Relaxed structures: Ta3S5Te

Sheets with different numbers of layers were taken from layered Ta3S5Te, stacked as in the bulk. Each sheet stands free in vacuum, and its atoms and in-plane lattice relaxed.

A sheet of Ta3S5Te (Cm), 1 layer, relaxed in PBE+D3(BJ) (GPAW):
9
Lattice="9.1626 0.0018 0 -0.6082 3.2807 0 0 0 16.4377" pbc="T T F"
Te 3.967 0.735 6.439
S 6.689 2.937 6.686
S 0.593 1.807 6.763
Ta 6.231 1.155 8.287
Ta 2.337 2.13 8.348
Ta 8.515 3.275 8.357
S 4.575 2.545 9.497
S 1.933 0.358 9.935
S 7.933 1.471 9.954

A sheet of Ta3S5Te (Cm), 2 layers, relaxed in PBE+D3(BJ) (GPAW):
18
Lattice="9.1398 0.0007 0 -0.607 3.2747 0 0 0 22.6799" pbc="T T F"
Te 3.961 0.734 6.43
S 0.594 1.804 6.729
S 6.656 2.927 6.67
Ta 6.201 1.149 8.287
Ta 2.334 2.126 8.33
Ta 8.492 3.268 8.327
S 4.56 2.539 9.525
S 1.915 0.355 9.911
S 7.922 1.469 9.925
Te 8.457 3.261 12.751
S 2.637 2.183 12.926
S 5.709 1.058 12.994
Ta 2.204 0.409 14.541
Ta 7.418 1.375 14.621
Ta 4.476 2.523 14.588
S 0.538 1.793 15.743
S 3.897 0.722 16.2
S 6.419 2.883 16.21
